Relaxed structures: Nb5Ge2Sb

One point defect at a time was put into Nb5Ge2Sb: Nb vacancy (4-fold site); Sb-on-Nb antisite (11-fold site); H interstitial. The perfect cell has 32 atoms. Its lattice was held, and the atoms relaxed.

Nb5Ge2Sb (I4/mcm), relaxed in r2SCAN:
{"group": "I4/mcm", "cell": {"a": 6.813, "c": 12.139}, "sites": [["Ge", "8h", 0.1374, 0.3626, 0], ["Nb", "4c", 0, 0, 0], ["Nb", "16l", 0.1583, 0.3417, 0.353], ["Sb", "4a", 0, 0, 0.25]]}

Nb5Ge2Sb (started in I4/mcm), relaxed in PBEsol (doubtful: it relaxed to a cell whose proportions differ from the given one's by over 8%):
{"group": "Fmmm", "cell": {"a": 9.568, "b": 9.568, "c": 12.047}, "sites": [["Ge", "8g", 0.1376, 0, 0], ["Ge", "8h", 0, 0.1376, 0.5], ["Nb", "8e", 0.25, 0.25, 0], ["Nb", "16m", 0, 0.1584, 0.1474], ["Nb", "16n", 0.1583, 0, 0.3525], ["Sb", "8f", 0.25, 0.25, 0.25]]}

A neutral Nb vacancy (4-fold site) in Nb5Ge2Sb (I4/mcm), 32-atom cell, relaxed in r2SCAN:
{"group": "C2/m", "cell": {"a": 9.634, "b": 12.139, "c": 9.634, "beta": 90.0}, "sites": [["Ge", "4i", 0.1052, 0, 0.2323], ["Ge", "4i", 0.1164, 0.5, 0.7494], ["Ge", "4i", 0.2322, 0, 0.8946], ["Ge", "4i", 0.2498, 0.5, 0.3838], ["Nb", "2b", 0, 0.5, 0], ["Nb", "2c", 0, 0, 0.5], ["Nb", "2d", 0, 0.5, 0.5], ["Nb", "8j", 0.0909, 0.3553, 0.2468], ["Nb", "8j", 0.0913, 0.15, 0.7451], ["Nb", "8j", 0.2449, 0.3509, 0.9086], ["Nb", "8j", 0.2472, 0.1457, 0.4088], ["Sb", "4g", 0, 0.2436, 0], ["Sb", "4h", 0, 0.2536, 0.5]]}

A neutral Nb vacancy (4-fold site) in Nb5Ge2Sb (I4/mcm), 32-atom cell, relaxed in PBEsol (doubtful: it relaxed to a cell whose proportions differ from the given one's by over 8%):
{"group": "C2/m", "cell": {"a": 9.568, "b": 12.047, "c": 9.568, "beta": 90.0}, "sites": [["Ge", "4i", 0.1045, 0, 0.2316], ["Ge", "4i", 0.1161, 0.5, 0.7493], ["Ge", "4i", 0.2313, 0, 0.8954], ["Ge", "4i", 0.2497, 0.5, 0.3841], ["Nb", "2b", 0, 0.5, 0], ["Nb", "2c", 0, 0, 0.5], ["Nb", "2d", 0, 0.5, 0.5], ["Nb", "8j", 0.0912, 0.355, 0.2462], ["Nb", "8j", 0.0918, 0.1506, 0.7448], ["Nb", "8j", 0.2446, 0.3503, 0.9081], ["Nb", "8j", 0.2466, 0.146, 0.4086], ["Sb", "4g", 0, 0.2427, 0], ["Sb", "4h", 0, 0.2543, 0.5]]}

A neutral Sb-on-Nb antisite (11-fold site) in Nb5Ge2Sb (I4/mcm), 32-atom cell, relaxed in r2SCAN:
32
Lattice="-3.4063 -3.4063 -6.0694 -3.4063 -3.4063 6.0694 -6.8125 6.8125 0" pbc="T T T"
Nb -4.547 -1.141 -4.371
Nb -9.106 1.113 -4.297
Sb -6.804 0.025 -3.046
Sb -10.194 3.415 -3.046
Nb -5.696 -2.29 -1.816
Nb -9.152 -1.016 -1.826
Nb -11.234 1.066 -1.826
Nb -7.876 2.342 -1.783
Nb -2.296 -1.167 -1.717
Nb -4.573 1.11 -1.717
Ge -5.851 -4.35 -0.098
Ge -7.756 -2.445 -0.098
Ge -2.51 0.897 -0.067
Ge -11.14 -0.922 -0.025
Nb -6.814 0.021 -0.025
Ge -9.259 0.96 -0.014
Ge -5.88 2.506 0.021
Nb -10.198 3.405 -0.025
Ge -7.712 4.339 0.021
Ge -4.431 -1.025 0.195
Nb -9.132 -1.046 1.755
Nb -2.269 -1.048 1.766
Nb -11.265 1.087 1.755
Nb -4.454 1.137 1.766
Nb -7.862 2.357 1.767
Sb -6.054 -2.648 2.277
Sb -6.82 0.087 3.019
Sb -10.131 3.398 3.019
Nb -4.462 -1.056 4.228
Nb -9.131 1.088 4.277
Nb -6.808 0.012 6.035
Nb -10.207 3.41 6.035

A neutral Sb-on-Nb antisite (11-fold site) in Nb5Ge2Sb (I4/mcm), 32-atom cell, relaxed in PBEsol (doubtful: it relaxed to a cell whose proportions differ from the given one's by over 8%):
32
Lattice="-3.3828 -3.3828 -6.0234 -3.3828 -3.3828 6.0234 -6.7655 6.7655 0" pbc="T T T"
Nb -4.516 -1.133 -4.334
Nb -9.047 1.102 -4.259
Sb -6.757 0.025 -3.023
Sb -10.123 3.391 -3.023
Nb -5.652 -2.269 -1.807
Nb -9.089 -1.008 -1.814
Nb -11.157 1.06 -1.814
Nb -7.822 2.327 -1.772
Nb -2.284 -1.155 -1.71
Nb -4.538 1.099 -1.71
Ge -5.812 -4.321 -0.099
Ge -7.703 -2.429 -0.099
Ge -2.49 0.893 -0.071
Ge -11.067 -0.919 -0.024
Nb -6.766 0.018 -0.018
Ge -9.194 0.955 -0.01
Ge -5.836 2.484 0.022
Nb -10.13 3.382 -0.018
Ge -7.664 4.312 0.022
Ge -4.403 -1.02 0.198
Nb -9.068 -1.042 1.748
Nb -11.19 1.08 1.748
Nb -2.255 -1.037 1.76
Nb -4.42 1.127 1.76
Nb -7.807 2.341 1.76
Sb -6 -2.617 2.232
Sb -6.774 0.086 2.999
Sb -10.062 3.374 2.999
Nb -4.43 -1.047 4.181
Nb -9.073 1.075 4.24
Nb -6.761 0.011 5.99
Nb -10.138 3.387 5.99

A neutral H interstitial in Nb5Ge2Sb (I4/mcm), 32-atom cell, relaxed in r2SCAN:
{"group": "Amm2", "cell": {"a": 9.634, "b": 9.634, "c": 12.139}, "sites": [["Ge", "4c", 0.1365, 0, 0.7579], ["Ge", "4c", 0.3619, 0, 0.2564], ["Ge", "4d", 0, 0.1379, 0.2557], ["Ge", "4e", 0.5, 0.1367, 0.7542], ["H", "2b", 0.5, 0, 0.506], ["Nb", "4c", 0.1561, 0, 0.4037], ["Nb", "4c", 0.158, 0, 0.1094], ["Nb", "4c", 0.3381, 0, 0.6104], ["Nb", "4c", 0.3432, 0, 0.9032], ["Nb", "4d", 0, 0.1574, 0.6091], ["Nb", "4d", 0, 0.159, 0.9033], ["Nb", "4e", 0.5, 0.1561, 0.1083], ["Nb", "4e", 0.5, 0.1614, 0.401], ["Nb", "8f", 0.2498, 0.2499, 0.756], ["Sb", "8f", 0.2497, 0.2495, 0.006]]}

A neutral H interstitial in Nb5Ge2Sb (I4/mcm), 32-atom cell, relaxed in PBEsol (doubtful: it relaxed to a cell whose proportions differ from the given one's by over 8%):
{"group": "Amm2", "cell": {"a": 9.568, "b": 9.568, "c": 12.047}, "sites": [["Ge", "4c", 0.1368, 0, 0.7579], ["Ge", "4c", 0.3619, 0, 0.2564], ["Ge", "4d", 0, 0.138, 0.2558], ["Ge", "4e", 0.5, 0.1369, 0.7542], ["H", "2b", 0.5, 0, 0.5059], ["Nb", "4c", 0.1563, 0, 0.404], ["Nb", "4c", 0.158, 0, 0.109], ["Nb", "4c", 0.3379, 0, 0.61], ["Nb", "4c", 0.3432, 0, 0.9037], ["Nb", "4d", 0, 0.1574, 0.6088], ["Nb", "4d", 0, 0.159, 0.9038], ["Nb", "4e", 0.5, 0.1563, 0.1078], ["Nb", "4e", 0.5, 0.1617, 0.4013], ["Nb", "8f", 0.2498, 0.2499, 0.756], ["Sb", "8f", 0.2496, 0.2495, 0.006]]}
